Relaxed structures: HfZrSSe3

In HfZrSSe3, one S atom in 6 (next to 3 Zr) was replaced by Sb or I. All runs used one cell of 36 atoms, in which the atoms and the lattice relaxed.

Sb substituting for S (next to 3 Zr) in HfZrSSe3 (P3m1), 1 in 6, relaxed in r2SCAN+D3(BJ) (doubtful):
{"group": "P31m", "cell": {"a": 6.492, "c": 24.393}, "sites": [["Hf", "3c", 0, 0.3329, 0.2532], ["Hf", "3c", 0, 0.3333, 0.4973], ["S", "1a", 0, 0, 0.309], ["S", "2b", "1/3", "2/3", 0.0604], ["S", "2b", "1/3", "2/3", 0.3086], ["Sb", "1a", 0, 0, 0.0775], ["Se", "1a", 0, 0, 0.5611], ["Se", "1a", 0, 0, 0.8156], ["Se", "2b", "1/3", "2/3", 0.5611], ["Se", "2b", "1/3", "2/3", 0.8157], ["Se", "3c", 0, 0.6666, 0.4334], ["Se", "3c", 0, 0.6666, 0.6859], ["Se", "3c", 0, 0.6681, 0.1882], ["Se", "3c", 0, 0.6736, 0.937], ["Zr", "3c", 0, 0.3334, 0.7509], ["Zr", "3c", 0, 0.3425, 0.0024]]}

Sb substituting for S (next to 3 Zr) in HfZrSSe3 (P3m1), 1 in 6, relaxed in rVV10:
{"group": "P31m", "cell": {"a": 6.558, "c": 24.468}, "sites": [["Hf", "3c", 0, 0.3329, 0.2545], ["Hf", "3c", 0, 0.3333, 0.4972], ["S", "1a", 0, 0, 0.3107], ["S", "2b", "1/3", "2/3", 0.0607], ["S", "2b", "1/3", "2/3", 0.3103], ["Sb", "1a", 0, 0, 0.0783], ["Se", "1a", 0, 0, 0.5622], ["Se", "1a", 0, 0, 0.8161], ["Se", "2b", "1/3", "2/3", 0.5622], ["Se", "2b", "1/3", "2/3", 0.8163], ["Se", "3c", 0, 0.6666, 0.4322], ["Se", "3c", 0, 0.6666, 0.6844], ["Se", "3c", 0, 0.6679, 0.1881], ["Se", "3c", 0, 0.6734, 0.9356], ["Zr", "3c", 0, 0.3334, 0.7503], ["Zr", "3c", 0, 0.3428, 0.0023]]}

I substituting for S (next to 3 Zr) in HfZrSSe3 (P3m1), 1 in 6, spin-polarized, relaxed in r2SCAN+D3(BJ):
{"group": "P31m", "cell": {"a": 6.487, "c": 24.868}, "sites": [["Hf", "3c", 0, 0.3331, 0.2587], ["Hf", "3c", 0, 0.3333, 0.4989], ["I", "1a", 0, 0, 0.0746], ["S", "1a", 0, 0, 0.3131], ["S", "2b", "1/3", "2/3", 0.0552], ["S", "2b", "1/3", "2/3", 0.3132], ["Se", "1a", 0, 0, 0.5615], ["Se", "1a", 0, 0, 0.8119], ["Se", "2b", "1/3", "2/3", 0.5615], ["Se", "2b", "1/3", "2/3", 0.8122], ["Se", "3c", 0, 0.6651, 0.1948], ["Se", "3c", 0, 0.6666, 0.6845], ["Se", "3c", 0, 0.6667, 0.4361], ["Se", "3c", 0, 0.6778, 0.9337], ["Zr", "3c", 0, 0.3334, 0.7482], ["Zr", "3c", 0, 0.3566, 0.9967]]}

I substituting for S (next to 3 Zr) in HfZrSSe3 (P3m1), 1 in 6, spin-polarized, relaxed in rVV10:
{"group": "P31m", "cell": {"a": 6.556, "c": 24.84}, "sites": [["Hf", "3c", 0, 0.3331, 0.2587], ["Hf", "3c", 0, 0.3333, 0.4984], ["I", "1a", 0, 0, 0.0761], ["S", "1a", 0, 0, 0.3137], ["S", "2b", "1/3", "2/3", 0.0568], ["S", "2b", "1/3", "2/3", 0.3138], ["Se", "1a", 0, 0, 0.5625], ["Se", "1a", 0, 0, 0.8132], ["Se", "2b", "1/3", "2/3", 0.5625], ["Se", "2b", "1/3", "2/3", 0.8135], ["Se", "3c", 0, 0.6645, 0.1933], ["Se", "3c", 0, 0.6666, 0.6833], ["Se", "3c", 0, 0.6667, 0.4343], ["Se", "3c", 0, 0.6784, 0.9333], ["Zr", "3c", 0, 0.3334, 0.7482], ["Zr", "3c", 0, 0.358, 0.9975]]}
